Relaxed structures: V4GeSe8

In V4GeSe8, one Ge atom in 4 was replaced by Ga or Sb. All runs used one cell of 52 atoms, in which the atoms and the lattice relaxed.

V4GeSe8 (F-43m), spin-polarized, relaxed in r2SCAN:
{"group": "F-43m", "cell": {"a": 10.378}, "sites": [["Ge", "4a", 0, 0, 0], ["Se", "16e", 0.1268, 0.1268, 0.3732], ["Se", "16e", 0.1372, 0.1372, 0.8628], ["V", "16e", 0.1089, 0.1089, 0.6089]]}

Ga substituting for Ge in V4GeSe8 (F-43m), 1 in 4, spin-polarized, relaxed in r2SCAN:
{"group": "P-43m", "cell": {"a": 10.362}, "sites": [["Ga", "1a", 0, 0, 0], ["Ge", "3c", 0, 0.5, 0.5], ["Se", "4e", 0.1375, 0.1375, 0.8625], ["Se", "4e", 0.3727, 0.3727, 0.3727], ["Se", "12i", 0.125, 0.125, 0.3702], ["Se", "12i", 0.1385, 0.3647, 0.6353], ["V", "4e", 0.3922, 0.3922, 0.6078], ["V", "12i", 0.1123, 0.1123, 0.6039]]}

Ga substituting for Ge in V4GeSe8 (F-43m), 1 in 4, spin-polarized, relaxed in PBEsol:
{"group": "P-43m", "cell": {"a": 10.036}, "sites": [["Ga", "1a", 0, 0, 0], ["Ge", "3c", 0, 0.5, 0.5], ["Se", "4e", 0.1388, 0.1388, 0.8612], ["Se", "4e", 0.3671, 0.3671, 0.3671], ["Se", "12i", 0.1332, 0.1332, 0.3673], ["Se", "12i", 0.1391, 0.3611, 0.6389], ["V", "4e", 0.398, 0.398, 0.602], ["V", "12i", 0.1022, 0.1022, 0.6028]]}

Sb substituting for Ge in V4GeSe8 (F-43m), 1 in 4, spin-polarized, relaxed in r2SCAN:
{"group": "P-43m", "cell": {"a": 10.41}, "sites": [["Ge", "3c", 0, 0.5, 0.5], ["Sb", "1a", 0, 0, 0], ["Se", "4e", 0.1505, 0.1505, 0.8495], ["Se", "4e", 0.3713, 0.3713, 0.3713], ["Se", "12i", 0.122, 0.122, 0.3672], ["Se", "12i", 0.1409, 0.3685, 0.6315], ["V", "4e", 0.398, 0.398, 0.602], ["V", "12i", 0.1158, 0.1158, 0.5991]]}

Sb substituting for Ge in V4GeSe8 (F-43m), 1 in 4, spin-polarized, relaxed in PBEsol:
{"group": "P-43m", "cell": {"a": 10.091}, "sites": [["Ge", "3c", 0, 0.5, 0.5], ["Sb", "1a", 0, 0, 0], ["Se", "4e", 0.1498, 0.1498, 0.8502], ["Se", "4e", 0.3675, 0.3675, 0.3675], ["Se", "12i", 0.1301, 0.1301, 0.3632], ["Se", "12i", 0.1393, 0.362, 0.638], ["V", "4e", 0.3982, 0.3982, 0.6018], ["V", "12i", 0.1031, 0.1031, 0.5991]]}
